Crystal record: Sr4TeS3 (Pm-3m)

Sr4TeS3 was modelled from SrS (Fm-3m) by replacing 25% of the S by Te in an ordered pattern.

Method
The geometry is from PBEsol (VASP, 450 eV cutoff) under symmetry constraints. Single-point runs followed with G0W0@PBE (VASP).

Computing times, on virtual CPUs of a shared server
Method | k-points | One run
PBEsol (VASP) | 4×4×4 | 53 s on 1 CPU
SCAN (VASP) | 4×4×4 | 5.6 min on 1 CPU
HSE06+D3(BJ) (VASP) | 3×3×3 | 4.2 min on 2 CPUs
G0W0@PBE (VASP) | 2×2×2 | 10 min on 8 CPUs
One run is the wall time to compute the 8-atom cell from scratch, at fixed geometry with those k-points, plus any analysis of its bands, orbitals and charges, which differs between methods.

The G0W0@PBE gap is rough, as its k-mesh is coarse. Spin-orbit coupling is left out of the properties listed below, though the crystal holds Te. The formation energy's elemental references include the S8 molecule. The thermal expansion is from quasi-harmonic theory to first order, for the perfect crystal. Against 85 measured crystals, PBEsol's mean coefficient was typically 8% off in insulators and 12% in metals, mostly too low, and one time in ten a quarter off or more. The phonons were computed in supercells, with k-meshes of their own. The learned potential's expansion is only a rough guide: typically 10% off PBEsol's, and at times a third or more.

Structure
The crystal is cubic (Pm-3m). Its primitive cell in extended XYZ format, in Å:
8
Lattice="0 0 6.1656 0 -6.1656 0 6.1656 0 0" pbc="T T T"
Te 3.083 -3.083 3.083
S 0 0 3.083
S 0 -3.083 0
S 3.083 0 0
Sr 0 0 0
Sr 3.083 -3.083 0
Sr 3.083 0 3.083
Sr 0 -3.083 3.083

Properties
Property | Method and value
Band gap (eV) | PBEsol gives 2.00, G0W0@PBE gives 3.37
Formation energy (eV/atom) | PBEsol gives −1.992
Volume per atom (Å³) | PBEsol gives 29.30
Mean linear thermal expansion coefficient at 300 K (10⁻⁶/K) | PBEsol gives 15.8

In PBEsol the gap is direct in this ordered cell; the valence edge is mainly S p and Te p; the conduction edge is mainly Sr d.

Stability
At 0 K, PBEsol finds no imaginary vibration at the zone centre, though SCAN in the program VASP finds a vibration that is very soft or unstable. Its PBEsol energy of mixing from SrS and SrTe in the Fm-3m structure is +84 meV/atom.